Relaxed structures: Ce2AgAuGe2

In Ce2AgAuGe2, every Ge atom was replaced by Si or Sn. Each began in the structure of Ce2AgAuGe2, and the atoms and the lattice relaxed within its symmetry.

Ce2AgAuGe2 (P3m1), spin-polarized, relaxed in PBEsol (VASP):
{"group": "P3m1", "cell": {"a": 4.462, "c": 7.519}, "sites": [["Ag", "1c", "2/3", "1/3", 0.7422], ["Au", "1b", "1/3", "2/3", 0.2387], ["Ce", "1a", 0, 0, 0.0134], ["Ce", "1a", 0, 0, 0.5109], ["Ge", "1b", "1/3", "2/3", 0.7848], ["Ge", "1c", "2/3", "1/3", 0.2901]]}

Ce2AgAuGe2 (P3m1), spin-polarized, relaxed in r2SCAN (VASP):
{"group": "P3m1", "cell": {"a": 4.488, "c": 7.964}, "sites": [["Ag", "1c", "2/3", "1/3", 0.7439], ["Au", "1b", "1/3", "2/3", 0.2464], ["Ce", "1a", 0, 0, 0.0103], ["Ce", "1a", 0, 0, 0.5077], ["Ge", "1b", "1/3", "2/3", 0.7832], ["Ge", "1c", "2/3", "1/3", 0.2887]]}

Ce2AgAuSi2 (P3m1), spin-polarized, relaxed in r2SCAN (VASP):
{"group": "P3m1", "cell": {"a": 4.353, "c": 8.219}, "sites": [["Ag", "1c", "2/3", "1/3", 0.7631], ["Au", "1b", "1/3", "2/3", 0.2629], ["Ce", "1a", 0, 0, 0.0144], ["Ce", "1a", 0, 0, 0.5123], ["Si", "1b", "1/3", "2/3", 0.7636], ["Si", "1c", "2/3", "1/3", 0.2639]]}

Ce2AgAuSn2 (P3m1), spin-polarized, relaxed in r2SCAN (VASP):
{"group": "P3m1", "cell": {"a": 4.779, "c": 7.782}, "sites": [["Ag", "1c", "2/3", "1/3", 0.7215], ["Au", "1b", "1/3", "2/3", 0.2156], ["Ce", "1a", 0, 0, 0.023], ["Ce", "1a", 0, 0, 0.5198], ["Sn", "1b", "1/3", "2/3", 0.7983], ["Sn", "1c", "2/3", "1/3", 0.3021]]}

Ce2AgAuSn2 (P3m1), held on the lattice of Ce2AgAuGe2, spin-polarized, relaxed in PBEsol (VASP):
{"group": "P3m1", "cell": {"a": 4.462, "c": 7.52}, "sites": [["Ag", "1c", "2/3", "1/3", 0.7261], ["Au", "1b", "1/3", "2/3", 0.215], ["Ce", "1a", 0, 0, 0.0238], ["Ce", "1a", 0, 0, 0.5221], ["Sn", "1b", "1/3", "2/3", 0.7922], ["Sn", "1c", "2/3", "1/3", 0.301]]}
